Trigonal Tl2Ga2S3Se from first principles

This crystal was modelled from In2Ga2S3Se (R3m; itself made from GaS by substitution) by replacing In by Tl.

r2SCAN+D3(BJ): meta-GGA DFT (our DFT code), gave the structure
HSE06+D3(BJ): hybrid DFT (our DFT code), at the r2SCAN+D3(BJ) geometry
rVV10: plane-wave DFT (our DFT code), relaxed for itself

Computing times, on virtual CPUs of a shared AMD EPYC server
Method | k-points | One run
r2SCAN+D3(BJ) (our DFT code) | 11×11×11 | 3.6 min on 2 CPUs
r2SCAN+D3(BJ) (VASP) | 11×11×11 | not given
rVV10 (our DFT code) | 11×11×11 | 4.3 min on 1 CPU
r2SCAN (our DFT code) | 11×11×11 | 2.1 min on 2 CPUs
HSE06+D3(BJ) (our DFT code) | 6×6×6 | 98 s on 6 CPUs
HISS (our DFT code) | 6×6×6 | 85 s on 6 CPUs
One run is the wall time to compute the 8-atom cell from scratch, at fixed geometry with those k-points, plus any analysis of its bands, orbitals and charges, which differs between methods.

Spin-orbit coupling is left out of the properties listed below, though the crystal holds Tl. The formation energy's elemental references include the S8 molecule.

The crystal is trigonal (R3m). Its primitive cell in POSCAR format:
Tl2Ga2S3Se
1.0
3.8175 0 0
1.9088 3.3061 0
0 -2.204 16.0574
S Ga Se Tl
3 2 1 2
Direct
0.3891 0.2218 0.8327
0.6093 0.7814 0.1721
0.8799 0.2402 0.3603
0.4765 0.047 0.5704
0.5269 0.9462 0.4193
0.12 0.76 0.64
0.0284 0.9432 0.9148
0.9699 0.0602 0.0904

Property | Method and value
Band gap (eV) | r2SCAN+D3(BJ) gives 0.42, HSE06+D3(BJ) gives 0.80
Formation energy (eV/atom) | r2SCAN+D3(BJ) gives −0.479, rVV10 gives −0.388
Volume per atom (Å³) | r2SCAN+D3(BJ) gives 25.33, rVV10 gives 26.49
Harmonic-mean electron mass (m_e) | r2SCAN+D3(BJ) gives 0.113
Harmonic-mean hole mass (m_e) | r2SCAN+D3(BJ) gives 0.18

In r2SCAN+D3(BJ) the gap is direct; the valence edge is mainly S p and Se p; the conduction edge is mainly S p and Tl s. LDA in the program VASP disagrees on the band gap, giving 0.10 eV. Local-orbital LDA in the program SIESTA disagrees on the band gap, giving 0.11 eV.

At 0 K, the machine-learned potential SevenNet-l3i5+D3(BJ) finds a vibration that is very soft or unstable.